Relaxed structures: Ta5Mo2

Films of Ta5Mo2 with (001) faces were cut to different thicknesses. Each has the bulk's composition, and bare surfaces. Indices refer to the conventional cell of the ordered crystal (C2/m). On the cubic axes of the simpler crystal in which Mo and Ta aren't told apart, (001) is of the type {310}. The in-plane lattice was held at the bulk's, and all atoms relaxed.

The (001) surface of Ta5Mo2 (C2/m), 7.2 Å film, relaxed in r2SCAN:
7
Lattice="5.4121 -0.0007 0 -0.97 3.0924 0 0 0 19.1955" pbc="T T F"
Ta 2.552 2.499 6.666
Mo 4.784 1.501 7.554
Ta 1.835 0.576 8.479
Ta 3.371 2.756 9.598
Ta 0.466 1.844 10.717
Mo 2.929 0.919 11.641
Ta 4.19 3.013 12.529

The (001) surface of Ta5Mo2 (C2/m), 7.2 Å film, relaxed in PBEsol:
7
Lattice="5.3753 0.0001 0 -0.963 3.07 0 0 0 19.1955" pbc="T T F"
Ta 2.533 2.481 6.681
Mo 4.76 1.493 7.568
Ta 1.828 0.573 8.491
Ta 3.349 2.736 9.598
Ta 0.458 1.83 10.705
Mo 2.901 0.91 11.627
Ta 4.165 2.992 12.515

The (001) surface of Ta5Mo2 (C2/m), 14.3 Å film, relaxed in r2SCAN:
14
Lattice="5.4121 -0.0007 0 -0.97 3.0924 0 0 0 26.3642" pbc="T T F"
Ta 2.583 2.509 6.661
Mo 4.78 1.499 7.561
Ta 1.83 0.574 8.462
Ta 3.355 2.751 9.61
Ta 0.476 1.848 10.668
Mo 2.844 0.892 11.623
Ta 4.246 3.03 12.702
Ta 1.426 2.146 13.663
Mo 3.798 1.191 14.741
Ta 0.754 0.236 15.697
Ta 2.317 2.425 16.754
Ta 4.812 1.509 17.902
Mo 1.862 0.584 18.803
Ta 3.089 2.667 19.703

The (001) surface of Ta5Mo2 (C2/m), 14.3 Å film, relaxed in PBEsol:
14
Lattice="5.3753 0.0001 0 -0.963 3.07 0 0 0 26.3642" pbc="T T F"
Ta 2.554 2.487 6.696
Mo 4.748 1.489 7.597
Ta 1.819 0.571 8.5
Ta 3.328 2.73 9.629
Ta 0.46 1.83 10.679
Mo 2.82 0.884 11.637
Ta 4.222 3.01 12.701
Ta 1.412 2.129 13.663
Mo 3.778 1.185 14.727
Ta 0.762 0.239 15.686
Ta 2.306 2.409 16.735
Ta 4.778 1.499 17.864
Mo 1.849 0.58 18.768
Ta 3.08 2.652 19.669

The (001) surface of Ta5Mo2 (C2/m), 21.5 Å film, relaxed in r2SCAN:
21
Lattice="5.4121 -0.0007 0 -0.97 3.0924 0 0 0 33.5328" pbc="T T F"
Ta 2.588 2.51 6.636
Mo 4.786 1.501 7.54
Ta 1.835 0.576 8.433
Ta 3.355 2.751 9.586
Ta 0.476 1.848 10.638
Mo 2.84 0.891 11.6
Ta 4.24 3.028 12.674
Ta 1.418 2.143 13.637
Mo 3.776 1.184 14.732
Ta 0.734 0.23 15.672
Ta 2.301 2.42 16.766
Ta 4.837 1.517 17.861
Mo 1.796 0.563 18.801
Ta 3.183 2.697 19.896
Ta 0.362 1.812 20.858
Mo 2.731 0.857 21.933
Ta 4.126 2.993 22.895
Ta 1.246 2.089 23.946
Ta 3.736 1.172 25.1
Mo 0.786 0.246 25.993
Ta 2.013 2.33 26.896

The (001) surface of Ta5Mo2 (C2/m), 21.5 Å film, relaxed in PBEsol:
21
Lattice="5.3753 0.0001 0 -0.963 3.07 0 0 0 33.5328" pbc="T T F"
Ta 2.557 2.488 6.697
Mo 4.751 1.49 7.601
Ta 1.821 0.571 8.499
Ta 3.326 2.729 9.631
Ta 0.456 1.829 10.677
Mo 2.813 0.882 11.64
Ta 4.214 3.008 12.7
Ta 1.401 2.126 13.666
Mo 3.752 1.177 14.742
Ta 0.741 0.233 15.69
Ta 2.285 2.403 16.766
Ta 4.792 1.503 17.843
Mo 1.782 0.559 18.791
Ta 3.17 2.68 19.867
Ta 0.357 1.798 20.832
Mo 2.721 0.854 21.893
Ta 4.115 2.977 22.856
Ta 1.245 2.077 23.901
Ta 3.712 1.165 25.034
Mo 0.783 0.246 25.932
Ta 2.014 2.318 26.836
